Crystal record: Hg2Ga2Se3Te (R3m)

Hg2Ga2Se3Te was modelled from In2Ga2Se3Te (R3m; itself made from InSe by substitution) by replacing In by Hg.

r2SCAN+D3(BJ): meta-GGA DFT (our DFT code), gave the structure
HSE06+D3(BJ): hybrid DFT (our DFT code), relaxed for itself
rVV10: plane-wave DFT (our DFT code), relaxed for itself

Computing times, on virtual CPUs of a shared AMD EPYC server
Method | k-points | One run
r2SCAN+D3(BJ) (our DFT code) | 10×10×10 | 2.7 min on 2 CPUs
rVV10 (our DFT code) | 10×10×10 | 2.9 min on 1 CPU
HSE06+D3(BJ) (our DFT code) | 10×10×10 | 2.3 min on 16 CPUs
One run is the wall time to compute the 8-atom cell from scratch, at fixed geometry with those k-points, plus any analysis of its bands, orbitals and charges, which differs between methods.

A machine-learned potential finds that this structure, once disturbed, distorts and gains at least 99 meV per atom. Spin-orbit coupling is left out of the properties listed below, though the crystal holds Hg and Te. HSE06+D3(BJ) (our DFT code): In tests on layered crystals, this functional made a layer's own lattice about 1% too small, and put the layers about 3% too close. The density of states is a broadened average over interpolated bands, and can be 20% or more from the value at the Fermi level itself.

Trigonal, R3m (No. 160, hexagonal axes), with a = 4.209 Å, c = 45.812 Å
Ga 3a (0, 0, 0.9423), 3a (0, 0, 0.9957)
Se 3a (0, 0, 0.5886), 3a (0, 0, 0.1890), 3a (0, 0, 0.0911)
Hg 3a (0, 0, 0.4401), 3a (0, 0, 0.5073)
Te 3a (0, 0, 0.6882)

At 0 K, r2SCAN+D3(BJ) finds a vibration that is very soft or unstable.

Property | Method and value
Band gap (eV) | r2SCAN+D3(BJ) gives 0.16, HSE06+D3(BJ) gives 0.43, rVV10 gives 0.00
Formation energy (eV/atom) | r2SCAN+D3(BJ) gives −0.226, HSE06+D3(BJ) gives −0.217, rVV10 gives −0.140
Volume per atom (Å³) | r2SCAN+D3(BJ) gives 29.29, HSE06+D3(BJ) gives 28.18, rVV10 gives 30.47
Density of states at E_F (states/eV per atom) | rVV10 gives 0.09
Highest phonon at Γ (cm⁻¹) | r2SCAN+D3(BJ) gives 266, rVV10 gives 240

Local-orbital rev-vdW-DF2 in the program CP2K has no result, as its relaxation didn't settle in 14 steps.